Pb2HfVO6 (P4mm)

The starting structure is that of Pb2ZrTiO6 (P4mm), with Ti replaced by V, and Zr replaced by Hf.

VASP relaxed the atoms and the lattice in PBE+U, with PBE PAW potentials (O, V_pv, Hf_pv, Pb_d), a 520 eV cutoff, Gaussian smearing of 0.05 eV, U = 3.25 eV on V d and 4×4×4 k-points along the computed cell's own vectors. r2SCAN was run once at that geometry, with no U, from the same starting spins. The spins are collinear and spin–orbit coupling is left out, so no moment has an orbital part. An atom's moment is the part within a sphere round it, so the atoms' moments needn't add up to the cell's. In a test, such moments on V to Ni lay typically 0.2 to 0.4 μB from measured ordered moments. In a test, a search of spin orders like the one below ended with antiparallel spins for three in four known antiferromagnets, and with parallel ones for seven in eight ferromagnets.

Computing times, on virtual CPUs of a shared server
Method | k-points | Work | Runs | Total CPU time
PBE+U (VASP) | 4×4×4 | 1 cell of 20 atoms, relaxed | 8 | 1.9 h
r2SCAN (VASP) | 4×4×4 | 1 cell of 20 atoms, fixed geometry | 1 | 33 min
A total includes any relaxation, mostly from another method's geometry, and further runs for band edges, spin states, other properties or references, whose cells and meshes can differ.

The PBE+U formation energy is against the pure elements, each relaxed by the same method but with no U on V. It includes the fitted corrections of Wang et al. (2021) that the Materials Project uses: −0.687 eV for each O and −1.700 eV for each V. In a test on known compounds, such values lay typically 0.05 eV per atom from measured enthalpies, and over 0.18 in one case of ten. It doesn't show whether the crystal is stable against other compounds.

Property | Method and value
Net spin moment of the 20-atom cell | PBE+U gives 0.00 μB, r2SCAN gives 0.00 μB
Formation energy | PBE+U gives −2.552 eV/atom
Volume | PBE+U gives 13.91 Å³ per atom

In PBE+U the state given has antiparallel spins that cancel, and a gap at the computed k-points. Its spins started with sizes of 3 μB on V. The cell was doubled to hold this order. The crystal was first relaxed from a start with parallel spins, and two other patterns of signs were then tried at that geometry. The lower lay 4 meV per atom of V below the first state, so it was relaxed in its turn and is the one given. The first had parallel spins, with a net moment of 2.00 μB for this cell. So small a difference leaves the true order open. The relaxation kept the symmetry of the atoms and their starting spins. Any distortions of under 0.02 Å were then averaged out.

The crystal is tetragonal (P4mm). Its 20-atom cell in JSON:
{"lattice_angstrom": [[-5.6757, 0.0, -4.3176], [0.0, -5.6757, 4.3176], [0.0, 5.6757, 4.3176]], "species": ["O", "O", "O", "O", "O", "O", "O", "O", "O", "O", "O", "O", "V", "V", "Hf", "Hf", "Pb", "Pb", "Pb", "Pb"], "fractional": [[0.2423, 0.8171, 0.0594], [0.7577, 0.0747, 0.3171], [0.2423, 0.5594, 0.3171], [0.7577, 0.8171, 0.5747], [0.0, 0.069, 0.069], [0.5, 0.5491, 0.0491], [0.2423, 0.3171, 0.5594], [0.7577, 0.5747, 0.8171], [0.2423, 0.0594, 0.8171], [0.7577, 0.3171, 0.0747], [0.0, 0.569, 0.569], [0.5, 0.0491, 0.5491], [0.0, 0.267, 0.267], [0.0, 0.767, 0.767], [0.5, 0.779, 0.279], [0.5, 0.279, 0.779], [0.5, 0.2435, 0.2435], [0.0, 0.2435, 0.7435], [0.5, 0.7435, 0.7435], [0.0, 0.7435, 0.2435]]}

Spin moments in μB, in the same order of atoms:
PBE+U: 0.01 −0.01 −0.01 0.01 −0.07 0.00 −0.01 0.01 0.01 −0.01 0.07 0.00 1.02 −1.02 0.00 0.00 0.00 0.00 0.00 0.00
r2SCAN: 0.00 0.00 0.00 0.00 −0.09 0.00 0.00 0.00 0.00 0.00 0.09 0.00 0.99 −0.99 0.00 0.00 0.00 0.00 0.00 0.00